SnSi6C3Ge4 (Imm2)

The starting structure is that of SiGe (F-43m), with 3/7 of the Ge replaced by C and 1/7 of the Si replaced by Sn in one ordered arrangement.

VASP relaxed the cell in r2SCAN, with PBE PAW potentials (C, Si, Ge_d, Sn_d), a 520 eV cutoff, Gaussian smearing of 0.1 eV. A copy was also relaxed with the machine-learned potential PET-OMAD-S.

Computing times, on virtual CPUs of a shared Intel Xeon server
Method | k-points | One run
r2SCAN (VASP) | 9×9×9 | 3.5 min on 16 CPUs
mTASK (VASP) | 9×9×9 | 26 min on 8 CPUs
PET-OMAD-S | n/a | under 1 s on 1 CPU
One run is the wall time to compute the 14-atom cell from scratch, at fixed geometry with those k-points, plus any analysis of its bands, orbitals and charges, which differs between methods.

The formation energy's elemental references include diamond-cubic C. The density of states is a broadened average over interpolated bands, and can be 20% or more from the value at the Fermi level itself.

Formation energy (eV/atom): r2SCAN gives 0.323, PET-OMAD-S gives 0.289
Volume per atom (Å³): r2SCAN gives 16.74, PET-OMAD-S gives 16.62
Bulk modulus (GPa): PET-OMAD-S gives 109
Density of states within 0.4 eV of E_F (states/eV per atom): r2SCAN gives 0.12

It has no band gap in r2SCAN.

At 0 K, PET-OMAD-S finds no imaginary vibration in a supercell of 56 atoms. In r2SCAN it is unstable against its elements.

data_SnSi6C3Ge4
_symmetry_space_group_name_H-M 'Imm2'
_symmetry_Int_Tables_number 44
_cell_length_a 3.548
_cell_length_b 3.644
_cell_length_c 36.241
_cell_angle_alpha 90
_cell_angle_beta 90
_cell_angle_gamma 90
loop_
_atom_site_label
_atom_site_fract_x
_atom_site_fract_y
_atom_site_fract_z
C1 0 0.5 0.0237
C2 0.5 0 0.258
C3 0 0.5 0.4734
Si1 0 0 0.9985
Si2 0 0 0.5511
Si3 0 0 0.1324
Si4 0 0 0.2847
Si5 0 0 0.8657
Si6 0 0 0.4463
Ge1 0.5 0 0.0915
Ge2 0 0.5 0.1716
Ge3 0 0.5 0.3248
Ge4 0.5 0 0.4051
Sn1 0 0 0.7231